Relaxed structures: CoTe

In CoTe, one Co atom in 16 was replaced by Fe, Ga or Au. All runs used one cell of 32 atoms, in which the atoms and the lattice relaxed.

Fe substituting for Co in CoTe (P4/nmm), 1 in 16, spin-polarized, relaxed in r2SCAN+rVV10:
{"group": "I-42m", "cell": {"a": 10.488, "c": 12.87}, "sites": [["Co", "2b", 0, 0, 0.5], ["Co", "4c", 0, 0.5, 0], ["Co", "8f", 0, 0.2492, 0], ["Co", "8g", 0, 0.2491, 0.5], ["Co", "8i", 0.2488, 0.2488, 0.0004], ["Fe", "2a", 0, 0, 0], ["Te", "8i", 0.1253, 0.1253, 0.364], ["Te", "8i", 0.1267, 0.1267, 0.8609], ["Te", "16j", 0.1242, 0.3753, 0.1354]]}

Fe substituting for Co in CoTe (P4/nmm), 1 in 16, spin-polarized, relaxed in rVV10:
{"group": "I-42m", "cell": {"a": 10.687, "c": 12.299}, "sites": [["Co", "2b", 0, 0, 0.5], ["Co", "4c", 0, 0.5, 0], ["Co", "8f", 0, 0.2475, 0], ["Co", "8g", 0, 0.2505, 0.5], ["Co", "8i", 0.2494, 0.2494, 0.0004], ["Fe", "2a", 0, 0, 0], ["Te", "8i", 0.1252, 0.1252, 0.3668], ["Te", "8i", 0.1267, 0.1267, 0.8626], ["Te", "16j", 0.1241, 0.3745, 0.1333]]}

Ga substituting for Co in CoTe (P4/nmm), 1 in 16, relaxed in r2SCAN+rVV10:
{"group": "I-42m", "cell": {"a": 10.501, "c": 12.251}, "sites": [["Co", "2b", 0, 0, 0.5], ["Co", "4c", 0, 0.5, 0], ["Co", "8f", 0, 0.234, 0], ["Co", "8g", 0, 0.2499, 0.5], ["Co", "8i", 0.2498, 0.2498, 0.9975], ["Ga", "2a", 0, 0, 0], ["Te", "8i", 0.1242, 0.1242, 0.3683], ["Te", "8i", 0.1386, 0.1386, 0.8522], ["Te", "16j", 0.1223, 0.3707, 0.1275]]}

Ga substituting for Co in CoTe (P4/nmm), 1 in 16, relaxed in rVV10:
{"group": "I-42m", "cell": {"a": 10.71, "c": 12.385}, "sites": [["Co", "2b", 0, 0, 0.5], ["Co", "4c", 0, 0.5, 0], ["Co", "8f", 0, 0.2321, 0], ["Co", "8g", 0, 0.2499, 0.5], ["Co", "8i", 0.2496, 0.2496, 0.997], ["Ga", "2a", 0, 0, 0], ["Te", "8i", 0.124, 0.124, 0.3668], ["Te", "8i", 0.1391, 0.1391, 0.8494], ["Te", "16j", 0.1217, 0.3702, 0.1284]]}

Au substituting for Co in CoTe (P4/nmm), 1 in 16, relaxed in r2SCAN+rVV10:
{"group": "I-42m", "cell": {"a": 10.542, "c": 12.16}, "sites": [["Au", "2a", 0, 0, 0], ["Co", "2b", 0, 0, 0.5], ["Co", "4c", 0, 0.5, 0], ["Co", "8f", 0, 0.2484, 0], ["Co", "8g", 0, 0.249, 0.5], ["Co", "8i", 0.2472, 0.2472, 0.5009], ["Te", "8i", 0.1235, 0.1235, 0.3673], ["Te", "8i", 0.1405, 0.1405, 0.8584], ["Te", "16j", 0.1243, 0.3746, 0.1313]]}

Au substituting for Co in CoTe (P4/nmm), 1 in 16, relaxed in rVV10:
{"group": "I-42m", "cell": {"a": 10.747, "c": 12.317}, "sites": [["Au", "2a", 0, 0, 0], ["Co", "2b", 0, 0, 0.5], ["Co", "4c", 0, 0.5, 0], ["Co", "8f", 0, 0.2484, 0], ["Co", "8g", 0, 0.2488, 0.5], ["Co", "8i", 0.247, 0.247, 0.5007], ["Te", "8i", 0.1233, 0.1233, 0.3658], ["Te", "8i", 0.1409, 0.1409, 0.8568], ["Te", "16j", 0.1243, 0.3745, 0.1323]]}
